Relaxed structures: Ga2Al3P5

The amount of Si in Ga2Al3P5 was varied, by putting it in place of one Ga atom (site 1 of 2) in cells of 30 and 20 atoms. In each cell the atoms and the lattice relaxed.

Ga2Al3P5 (R3m), relaxed in AM05 (SIESTA):
{"group": "R3m", "cell": {"a": 3.877, "c": 47.477}, "sites": [["Al", "3a", 0, 0, 0.4], ["Al", "3a", 0, 0, 0.6001], ["Al", "3a", 0, 0, 0.8001], ["Ga", "3a", 0, 0, 0.2], ["Ga", "3a", 0, 0, 0.9999], ["P", "3a", 0, 0, 0.15], ["P", "3a", 0, 0, 0.35], ["P", "3a", 0, 0, 0.5501], ["P", "3a", 0, 0, 0.75], ["P", "3a", 0, 0, 0.9499]]}

Si substituting for Ga (site 1 of 2) in Ga2Al3P5 (R3m), 16.7% Si, relaxed in r2SCAN (VASP):
30
Lattice="-5.802 -3.3342 0.0119 5.802 -3.3342 0.0119 0 2.167 15.684" pbc="T T T"
Ga -1.932 -3.334 0.038
Ga 1.932 -3.334 0.038
P 0 -0.014 2.27
P -1.934 -3.346 2.378
P 1.934 -3.346 2.378
Al -3.864 -2.236 3.127
Al 0 -2.243 3.129
Al 3.864 -2.236 3.127
P -3.879 -2.255 5.481
P 3.879 -2.255 5.481
P 0 -2.242 5.483
Ga 0 -4.47 6.292
Ga -1.938 -1.143 6.27
Ga 1.938 -1.143 6.27
P -1.936 -1.14 8.632
P 1.936 -1.14 8.632
P 0 -4.47 8.659
Al -1.939 -3.361 9.425
Al 1.939 -3.361 9.425
Al 0 -0.034 9.407
P -1.948 -3.361 11.802
P 1.948 -3.361 11.802
P 0 -0.052 11.784
Al 0 -2.284 12.56
Al -3.891 -2.249 12.563
Al 3.891 -2.249 12.563
P 0 -2.35 14.943
P -3.932 -2.236 14.949
P 3.932 -2.236 14.949
Si 0 -4.497 15.698

Si substituting for Ga (site 1 of 2) in Ga2Al3P5 (R3m), 16.7% Si, relaxed in PBEsol (VASP):
30
Lattice="-5.7895 -3.3364 0.0068 5.7895 -3.3364 0.0068 0 2.1923 15.6627" pbc="T T T"
Ga -1.929 -3.335 0.034
Ga 1.929 -3.335 0.034
P 0 -0.009 2.27
P -1.93 -3.343 2.369
P 1.93 -3.343 2.369
Al -3.857 -2.23 3.123
Al 0 -2.237 3.124
Al 3.857 -2.23 3.123
P -3.871 -2.244 5.477
P 0 -2.23 5.477
P 3.871 -2.244 5.477
Ga 0 -4.457 6.276
Ga -1.935 -1.13 6.256
Ga 1.935 -1.13 6.256
P 0 -4.463 8.635
P -1.932 -1.131 8.61
P 1.932 -1.131 8.61
Al -1.935 -3.351 9.402
Al 1.935 -3.351 9.402
Al 0 -0.023 9.386
P -1.946 -3.348 11.777
P 1.946 -3.348 11.777
P 0 -0.041 11.763
Al 0 -2.272 12.535
Al -3.885 -2.233 12.536
Al 3.885 -2.233 12.536
P 0 -2.323 14.92
P -3.919 -2.219 14.923
P 3.919 -2.219 14.923
Si 0 -4.477 15.668

Si substituting for Ga (site 1 of 2) in Ga2Al3P5 (R3m), 16.7% Si, relaxed in AM05 (SIESTA):
30
Lattice="-5.8172 -3.3445 0.0165 5.8172 -3.3445 0.0165 0 2.1519 15.7401" pbc="T T T"
Ga -1.936 -3.344 0.046
Ga 1.936 -3.344 0.046
P 0 -0.025 2.28
P -1.939 -3.366 2.395
P 1.939 -3.366 2.395
Al -3.877 -2.252 3.141
Al 0 -2.256 3.145
Al 3.877 -2.252 3.141
P -3.89 -2.269 5.502
P 0 -2.257 5.505
P 3.89 -2.269 5.502
Ga 0 -4.489 6.325
Ga -1.944 -1.153 6.293
Ga 1.944 -1.153 6.293
P 0 -4.496 8.701
P -1.942 -1.156 8.665
P 1.942 -1.156 8.665
Al 0 -0.046 9.442
Al -1.945 -3.381 9.468
Al 1.945 -3.381 9.468
P 0 -0.069 11.825
P -1.957 -3.384 11.852
P 1.957 -3.384 11.852
Al -3.906 -2.267 12.613
Al 0 -2.307 12.61
Al 3.906 -2.267 12.613
P 0 -2.38 14.999
P -3.942 -2.267 15.006
P 3.942 -2.267 15.006
Si 0 -4.532 15.765

Si substituting for Ga (site 1 of 2) in Ga2Al3P5 (R3m), 25% Si, relaxed in r2SCAN (VASP):
20
Lattice="3.8731 0 0 -1.9365 -3.3542 0 -1.9365 -1.1181 -31.1386" pbc="T T T"
P 1.937 -1.118 -28.922
Al -1.937 -3.354 -28.169
P -1.937 -3.354 -25.814
Ga 0 -2.236 -25.018
P 0 -2.236 -22.659
Al 1.937 -1.118 -21.874
P 1.937 -1.118 -19.508
Al -1.937 -3.354 -18.72
P -1.937 -3.354 -16.356
Ga 0 -2.236 -15.567
P 0 -2.236 -13.202
Al 1.937 -1.118 -12.426
P 1.937 -1.118 -10.058
Ga -1.937 -3.354 -9.273
P -1.937 -3.354 -6.906
Al 0 -2.236 -6.138
P 0 -2.236 -3.758
Al 1.937 -1.118 -3.005
P 1.937 -1.118 -0.62
Si -1.937 -3.354 -0.039

Si substituting for Ga (site 1 of 2) in Ga2Al3P5 (R3m), 25% Si, relaxed in PBEsol (VASP):
20
Lattice="3.871 0 0 -1.9355 -3.3524 0 -1.9355 -1.1175 -31.0783" pbc="T T T"
P 1.936 -1.117 -28.864
Al -1.936 -3.352 -28.115
P -1.936 -3.352 -25.76
Ga 0 -2.235 -24.973
P 0 -2.235 -22.619
Al 1.936 -1.117 -21.833
P 1.936 -1.117 -19.468
Al -1.936 -3.352 -18.682
P -1.936 -3.352 -16.319
Ga 0 -2.235 -15.539
P 0 -2.235 -13.18
Al 1.936 -1.117 -12.404
P 1.936 -1.117 -10.036
Ga -1.936 -3.352 -9.261
P -1.936 -3.352 -6.898
Al 0 -2.235 -6.127
P 0 -2.235 -3.748
Al 1.936 -1.117 -2.995
P 1.936 -1.117 -0.611
Si -1.936 -3.352 -0.04

Si substituting for Ga (site 1 of 2) in Ga2Al3P5 (R3m), 25% Si, relaxed in AM05 (SIESTA):
20
Lattice="3.8862 0 0 -1.9431 -3.3655 0 -1.9431 -1.1218 -31.2156" pbc="T T T"
P 1.943 -1.122 -28.993
Al -1.943 -3.366 -28.246
P -1.943 -3.366 -25.884
Ga 0 -2.244 -25.085
P 0 -2.244 -22.715
Al 1.943 -1.122 -21.93
P 1.943 -1.122 -19.556
Al -1.943 -3.366 -18.77
P -1.943 -3.366 -16.4
Ga 0 -2.244 -15.609
P 0 -2.244 -13.234
Al 1.943 -1.122 -12.458
P 1.943 -1.122 -10.084
Ga -1.943 -3.366 -9.296
P -1.943 -3.366 -6.918
Al 0 -2.244 -6.146
P 0 -2.244 -3.76
Al 1.943 -1.122 -3.004
P 1.943 -1.122 -0.613
Si -1.943 -3.366 -0.043
